Relaxed structures: IrCuAl4

In IrCuAl4, one Ir atom in 4 was replaced by Ni or Ru. All runs used one cell of 24 atoms, in which the atoms and the lattice relaxed.

Ni substituting for Ir in IrCuAl4 (I422), 1 in 4, relaxed in PBEsol (GPAW):
{"group": "I422", "cell": {"a": 8.503, "c": 9.841}, "sites": [["Al", "16k", 0.0855, 0.2473, 0.8772], ["Al", "16k", 0.0904, 0.2485, 0.3737], ["Cu", "4c", 0, 0.5, 0], ["Cu", "4e", 0, 0, 0.2424], ["Ir", "2b", 0, 0, 0.5], ["Ir", "4d", 0, 0.5, 0.25], ["Ni", "2a", 0, 0, 0]]}

Ru substituting for Ir in IrCuAl4 (I422), 1 in 4, relaxed in PBEsol (GPAW):
{"group": "I422", "cell": {"a": 8.504, "c": 9.993}, "sites": [["Al", "16k", 0.0864, 0.25, 0.3745], ["Al", "16k", 0.087, 0.2487, 0.8755], ["Cu", "4c", 0, 0.5, 0], ["Cu", "4e", 0, 0, 0.2495], ["Ir", "2b", 0, 0, 0.5], ["Ir", "4d", 0, 0.5, 0.25], ["Ru", "2a", 0, 0, 0]]}
